RbLiSe (P-6m2)

The starting structure is a calculated one from the Alexandria database (agm001264820).

Method
Structure relaxed by PBEsol in the program GPAW. Also run on that structure: the hybrid HSE06 (VASP).

Computing times, on virtual CPUs of a shared AMD EPYC server
Method | k-points | One run
PBEsol (GPAW) | 8×8×6 | 21 s on 1 CPU
r2SCAN (VASP) | 8×8×6 | not given
LMBJ (VASP) | 8×8×6 | not given
revPBE0 (VASP) | 4×4×3 | not given
HSE06 (VASP) | 4×4×3 | not given
RPA@r2SCAN (VASP) | n/a | not given
One run is the wall time to compute the 3-atom cell from scratch, at fixed geometry with those k-points, plus any analysis of its bands, orbitals and charges, which differs between methods. Semilocal runs correct the energies, forces and stresses of HSE06 (VASP) for a coarse k-mesh, and a single run's time leaves them out. The RPA's time for a cell covers about twenty starts of its program, on the primitive cell and several k-meshes, which count as one run.

For the thermal conductivity, force constants were fitted to randomly displaced supercells, with k-meshes of their own, for the phonons' Boltzmann equation with three-phonon, four-phonon and isotope scattering. The crystal is perfect, ordered and at its 0 K volume, and conduction and scattering by electrons are left out. With PBEsol, half of about 90 measured crystals came within a fifth and nine in ten within a factor of 1.7, not counting the softest and most anharmonic, for which no value is given. A random alloy can conduct several times less than an ordered one, and tens of times less if its masses differ widely. A learned potential lacks long-range dipole forces, and is typically 10 to 25% from DFT. The HSE06 k-mesh is coarse, which can put its gap about 0.05 eV off.

Structure
The crystal is hexagonal (P-6m2). Its primitive cell in JSON:
{"lattice_angstrom": [[4.3849, 0.0, 0.0], [-2.1924, 3.7974, 0.0], [0.0, 0.0, 4.9668]], "species": ["Li", "Se", "Rb"], "fractional": [[0.3333, 0.6667, 0.5], [0.6667, 0.3333, 0.5], [0.0, 0.0, 0.0]]}

Properties
Property | PBEsol | HSE06
Band gap (eV) | 2.02 | 3.06
Formation energy (eV/atom) | −1.126 | n/a
Volume per atom (Å³) | 27.57 | n/a
Mean lattice thermal conductivity at 300 K (W/(m K)) | 2.23 | n/a

In PBEsol the gap is indirect; the valence edge is mainly Se p; the conduction edge is mainly Rb s and Se s. LMBJ in the program VASP disagrees on the band gap, giving 4.09 eV. The machine-learned potential PET-OMat-S+D3(BJ) disagrees on the mean lattice thermal conductivity at 300 K, giving 2.91 W/(m K).

Stability
At 0 K, PBEsol finds no imaginary vibration at the zone centre. The RPA's numerical error is about 5 meV per atom in a crystal with a clear gap and 15 in one without, or at times three times that, so it doesn't resolve smaller differences. In RPA@r2SCAN (VASP), at the PBEsol geometry and so with some strain energy, this crystal's formation energy from the elements is −1.353 eV/atom.